Relaxed structures: CdAs2O6

One point defect at a time was put into CdAs2O6: O vacancy; As vacancy; O interstitial. The perfect cell has 27 atoms. Its lattice was held, and the atoms relaxed.

A neutral O vacancy in CdAs2O6 (P-31m), 27-atom cell, relaxed in PBEsol (VASP):
26
Lattice="4.8803 0 4.8888 -2.4401 4.2264 4.8888 -2.4401 -4.2264 4.8888" pbc="T T T"
O -1.537 -2.662 3.493
O 2.991 0.015 3.498
O -1.483 2.598 3.498
Cd 0.004 0.007 4.881
O -0.891 -1.544 6.16
O 1.486 -2.643 6.338
O -3.031 -0.034 6.338
O 1.829 0.002 6.302
O -0.913 1.585 6.302
O 1.53 2.65 6.28
As -0.074 -2.768 7.323
As -2.36 -1.449 7.323
As 2.457 1.413 7.323
As -0.004 2.834 7.323
As 2.425 -1.421 7.355
As -2.443 1.39 7.355
O 0.891 -1.542 8.389
O -1.781 0 8.389
O 3.067 0.001 8.363
O 0.933 1.617 8.364
O -1.533 2.657 8.363
Cd 0.037 0.065 9.812
Cd 2.409 4.173 9.752
O 1.543 -2.674 11.18
O -3.088 -0.001 11.18
O 1.5 2.598 11.191

A neutral O interstitial in CdAs2O6 (P-31m), 27-atom cell, relaxed in PBEsol (VASP):
28
Lattice="4.8803 0 4.8888 -2.4401 4.2264 4.8888 -2.4401 -4.2264 4.8888" pbc="T T T"
O -1.496 -2.589 3.529
O -1.496 2.625 3.529
O 3.095 0.018 3.557
Cd -0.039 0.018 4.962
O 1.575 -2.622 6.372
O -0.872 -1.645 6.355
O 1.762 0.018 6.402
O -0.872 1.681 6.356
O 1.575 2.658 6.372
O 4.017 -1.303 6.476
O 4.017 1.34 6.476
As 0.062 -2.81 7.405
As -2.423 -1.545 7.358
As 2.437 -1.357 7.421
As 2.437 1.394 7.421
As -2.423 1.581 7.358
As 0.062 2.847 7.405
O -1.93 0.018 8.2
O 0.911 -1.579 8.439
O 0.911 1.616 8.439
O -1.47 -2.624 8.476
O 2.976 0.018 8.511
O -1.47 2.66 8.476
Cd -0.253 0.018 9.707
Cd -4.792 0.018 9.779
O 1.73 -0.698 10.815
O 1.73 0.735 10.815
O -2.972 0.018 11.246
